Computed properties of Nb2Ir5Al (Pmmm)

This crystal was built from Nb2Ru5Co (Pmmm; itself made from NbRu3 by substitution) by replacing Co by Al, then replacing Ru by Ir.

We optimised the atoms and lattice with plane-wave r2SCAN in VASP, keeping the symmetry. For comparison we relaxed it with PBEsol (VASP) and the machine-learned potential PET-OMat-S.

Computing times, on virtual CPUs of a shared Intel Xeon server
Method | k-points | One run
r2SCAN (VASP) | 10×11×5 | not given
r2SCAN (GPAW) | 10×11×5 | 6.3 min on 8 CPUs
PBEsol (VASP) | 10×11×5 | not given
PET-OMat-S | n/a | under 1 s on 1 CPU
One run is the wall time to compute the 8-atom cell from scratch, at fixed geometry with those k-points, plus any analysis of its bands, orbitals and charges, which differs between methods.

The density of states is a broadened average over interpolated bands, and can be 20% or more from the value at the Fermi level itself.

The crystal is orthorhombic (Pmmm). Its primitive cell in POSCAR format:
Nb2Ir5Al
1.0
3.9658 0 0
0 3.7787 0
0 0 8.0012
Al Nb Ir
1 2 5
Direct
0.5 0 0
0 0 0.7403
0 0 0.2597
0.5 0.5 0.748
0 0.5 0
0.5 0.5 0.252
0.5 0 0.5
0 0.5 0.5

Property | Method and value
Formation energy (eV/atom) | r2SCAN gives −0.697, PBEsol gives −0.627, PET-OMat-S gives −0.595
Volume per atom (Å³) | r2SCAN gives 14.99, PBEsol gives 14.76, PET-OMat-S gives 15.27
Bulk modulus (GPa) | PET-OMat-S gives 255
Density of states at E_F (states/eV per atom) | r2SCAN gives 0.34, PBEsol gives 0.37

It has no band gap in r2SCAN, and the states at the Fermi level are mainly Ir d and Nb d.

At 0 K, PET-OMat-S finds no imaginary vibration in a supercell of 32 atoms.